Relaxed structures: CaLa2RhO6

In CaLa2RhO6, a fraction x of the O atoms was replaced by S. Every composition used one cell of 10 atoms with 6 of these sites, and the atoms and the lattice relaxed.

CaLa2RhS2O4 (P-1), spin-polarized, relaxed in PBEsol:
{"group": "P-1", "cell": {"a": 5.655, "b": 5.925, "c": 6.081, "alpha": 112.17, "beta": 90.87, "gamma": 116.27}, "sites": [["Ca", "1a", 0, 0, 0], ["La", "2i", 0.2287, 0.3997, 0.648], ["O", "2i", 0.1767, 0.9655, 0.655], ["O", "2i", 0.3923, 0.1821, 0.3216], ["Rh", "1f", 0.5, 0, 0.5], ["S", "2i", 0.2478, 0.5628, 0.1818]]}

CaLa2RhS4O2 (P-1), relaxed in PBEsol:
{"group": "P-1", "cell": {"a": 5.823, "b": 6.362, "c": 6.527, "alpha": 103.42, "beta": 112.08, "gamma": 110.44}, "sites": [["Ca", "1a", 0, 0, 0], ["La", "2i", 0.4855, 0.675, 0.3158], ["O", "2i", 0.1939, 0.3455, 0.3547], ["Rh", "1g", 0, 0.5, 0.5], ["S", "2i", 0.0716, 0.3218, 0.7879], ["S", "2i", 0.4319, 0.8583, 0.7542]]}

CaLa2RhS5O (P1), unstable to distortion according to a learned potential, relaxed in PBEsol:
10
Lattice="3.0355 -1.2886 4.6016 0.0189 4.5027 5.3081 -3.8451 -1.7816 4.9457" pbc="T T T"
La -0.508 0.552 4.083
S 1.553 0.162 6.131
S -0.808 2.577 6.288
S -1.507 -1.241 6.444
Rh -0.405 0.61 7.436
S -2.434 1.024 8.595
S 0.727 2.359 8.602
O 0.265 -0.68 8.969
Ca -0.698 -2.681 9.132
La -0.552 0.694 10.717

CaLa2RhS6 (R-3), unstable to distortion according to a learned potential, relaxed in PBEsol:
{"group": "R-3", "cell": {"a": 7.142, "c": 14.864}, "sites": [["Ca", "3a", 0, 0, 0], ["La", "6c", 0, 0, 0.2687], ["Rh", "3b", 0, 0, 0.5], ["S", "18f", 0.0321, 0.413, 0.2494]]}
